Relaxed structures: Zn2SSe

In Zn2SSe, every Zn atom was replaced by Cd or Hg. Each began in the structure of Zn2SSe, and the atoms and the lattice relaxed within its symmetry.

Cd2SSe (P3m1), relaxed in PBE (GPAW):
{"group": "P3m1", "cell": {"a": 4.275, "c": 20.982}, "sites": [["Cd", "1a", 0, 0, 0.5013], ["Cd", "1a", 0, 0, 0.9944], ["Cd", "1b", "1/3", "2/3", 0.168], ["Cd", "1b", "1/3", "2/3", 0.8344], ["Cd", "1c", "2/3", "1/3", 0.3277], ["Cd", "1c", "2/3", "1/3", 0.6746], ["S", "1b", "1/3", "2/3", 0.2901], ["S", "1b", "1/3", "2/3", 0.9567], ["S", "1c", "2/3", "1/3", 0.7967], ["Se", "1a", 0, 0, 0.1221], ["Se", "1a", 0, 0, 0.6287], ["Se", "1c", "2/3", "1/3", 0.4553]]}
